In2GaAs2Sb (Pm)

The starting structure is that of InAs (F-43m), with 1/3 of the As replaced by Sb and 1/3 of the In replaced by Ga in one ordered arrangement.

The geometry is from r2SCAN (our DFT code, 500 eV cutoff) under symmetry constraints. Values from PBEsol (our DFT code) and the machine-learned potential PET-OMat-S follow a separate relaxation.

Computing times, on virtual CPUs of a shared AMD EPYC server
Method | k-points | One run
r2SCAN (our DFT code) | 3×6×2 | 97 s on 1 CPU
r2SCAN (VASP) | 3×6×2 | not given
PBEsol (our DFT code) | 3×6×2 | 51 s on 1 CPU
LAK (VASP) | 3×6×2 | not given
HSE06 (our DFT code) | 2×5×2 | 1.8 min on 2 CPUs
HSE06 (VASP) | 2×5×2 | not given
PET-OMat-S | n/a | under 1 s on 1 CPU
One run is the wall time to compute the 12-atom cell from scratch, at fixed geometry with those k-points, plus any analysis of its bands, orbitals and charges, which differs between methods. Semilocal runs correct the energies, forces and stresses of HSE06 (our DFT code) and HSE06 (VASP) for a coarse k-mesh, and a single run's time leaves them out.

The hardness isn't simulated, but is estimated as 0.151 times the shear modulus, by Teter's empirical rule. In tests on known covalent crystals, that was typically within 20% of the measured hardness, and at times 50% off. It leaves out the hardening of real samples by alloying, dopants and other defects.

The crystal is monoclinic (Pm). Its primitive cell in extended XYZ format, in Å:
12
Lattice="-7.4949 0 0.0205 0 4.3314 0 0.029 0 -10.5691" pbc="T T T"
Ga -6.348 2.166 -6.103
Ga -1.273 2.166 -9.586
As -6.256 2.166 -3.614
As -3.583 2.166 -10.543
As -2.496 0 -3.539
As -1.163 2.166 -7.079
In -0.005 0 -2.737
In -4.865 0 -9.708
In -3.733 2.166 -2.663
In -2.395 0 -6.157
Sb -0.059 0 -10.509
Sb -5.081 0 -6.927

Ga has 2 As at 2.49 to 2.51 and 2 Sb at 2.64 to 2.65 Å.

Method | Formation energy (eV/atom) | Bulk modulus (GPa) | Vickers hardness estimate (GPa) | Shear modulus (GPa)
r2SCAN | −0.325 | n/a | n/a | n/a
PBEsol | −0.160 | 54 | 4.0 | 27
PET-OMat-S | −0.199 | 46 | 3.9 | 26

mBEEF in the program VASP has no result, as its relaxation didn't settle in 14 steps.

At 0 K, PBEsol finds no imaginary vibration at the zone centre.